Crystal record: LaYRh2In4 (Amm2)

LaYRh2In4 was derived from LaRhIn2 (Cmcm) by making a 1 + 1 superlattice of La and Y (001) planes.

Method
Structure relaxed by r2SCAN in the program VASP. Also run on that structure: LDA (VASP). Relaxed separately: PBEsol (GPAW) and the machine-learned potential PET-OMat-S.

Computing times, on virtual CPUs of a shared Intel Xeon server
Method | k-points | One run
r2SCAN (VASP) | 9×9×5 | not given
r2SCAN (GPAW) | 9×9×5 | 5.1 min on 8 CPUs
PBEsol (GPAW) | 9×9×5 | 2.2 min on 8 CPUs
LDA (VASP) | 9×9×5 | not given
SCAN+rVV10 (VASP) | 9×9×5 | not given
PET-OMat-S | n/a | under 1 s on 1 CPU
One run is the wall time to compute the 8-atom cell from scratch, at fixed geometry with those k-points, plus any analysis of its bands, orbitals and charges, which differs between methods.

The density of states is a broadened average over interpolated bands, and can be 20% or more from the value at the Fermi level itself.

Structure
The crystal is orthorhombic (Amm2). Its primitive cell in fractional coordinates:
a, b, c = 4.453, 5.53, 7.984 Å; α, β, γ = 90°, 90°, 113.74°
Rh 0.7863 0.5727 0.25
Rh 0.2073 0.4146 0.75
In 0.3534 0.7069 0.0559
In 0.6472 0.2944 0.9558
In 0.6472 0.2944 0.5442
In 0.3534 0.7069 0.4441
Y 0.0677 0.1354 0.25
La 0.9374 0.8747 0.75

Properties
Method | Formation energy (eV/atom) | Volume per atom (Å³) | Bulk modulus (GPa) | Density of states within 0.4 eV of E_F (states/eV per atom)
r2SCAN | −0.747 | 22.49 | n/a | 0.48
PBEsol | −0.670 | 21.78 | n/a | 0.52
PET-OMat-S | −0.638 | 22.88 | 81 | n/a
LDA | n/a | n/a | n/a | 0.52

It has no band gap in r2SCAN.

Stability
At 0 K, PET-OMat-S finds no imaginary vibration in a supercell of 32 atoms.